Relaxed structures: BaAg2SnS4

Shear strain was applied to BaAg2SnS4 between [100] and [010]. The strain is the decrease of the right angle between them, in hundredths of a radian. Only the atoms relaxed in the strained cells.

BaAg2SnS4 (I222), relaxed in PBE (GPAW):
{"group": "I222", "cell": {"a": 6.851, "b": 7.366, "c": 8.312}, "sites": [["Ag", "4j", 0, 0.5, 0.1836], ["Ba", "2a", 0, 0, 0], ["S", "8k", 0.2046, 0.1879, 0.3287], ["Sn", "2c", 0, 0, 0.5]]}

BaAg2SnS4 (I222), +2.25% shear strain between [100] and [010], relaxed in PBE (GPAW):
{"group": "C2", "cell": {"a": 9.946, "b": 8.312, "c": 6.851, "beta": 132.23}, "sites": [["Ag", "2b", 0, 0.317, 0.5], ["Ag", "2b", 0, 0.6841, 0.5], ["Ba", "2a", 0, 0.9995, 0], ["S", "4c", 0.1875, 0.6715, 0.9803], ["S", "4c", 0.1882, 0.3288, 0.3902], ["Sn", "2a", 0, 0.4988, 0]]}

BaAg2SnS4 (I222), +4.5% shear strain between [100] and [010], relaxed in PBE (GPAW):
{"group": "C2", "cell": {"a": 9.834, "b": 8.312, "c": 6.852, "beta": 131.54}, "sites": [["Ag", "2b", 0, 0.3176, 0.5], ["Ag", "2b", 0, 0.6846, 0.5], ["Ba", "2a", 0, 0.9989, 0], ["S", "4c", 0.187, 0.6717, 0.9773], ["S", "4c", 0.1885, 0.3289, 0.3878], ["Sn", "2a", 0, 0.4977, 0]]}

BaAg2SnS4 (I222), +6.75% shear strain between [100] and [010], relaxed in PBE (GPAW):
{"group": "C2", "cell": {"a": 9.721, "b": 8.312, "c": 6.855, "beta": 130.85}, "sites": [["Ag", "2b", 0, 0.3183, 0.5], ["Ag", "2b", 0, 0.6849, 0.5], ["Ba", "2a", 0, 0.9984, 0], ["S", "4c", 0.1865, 0.672, 0.9743], ["S", "4c", 0.1887, 0.329, 0.3854], ["Sn", "2a", 0, 0.4965, 0]]}
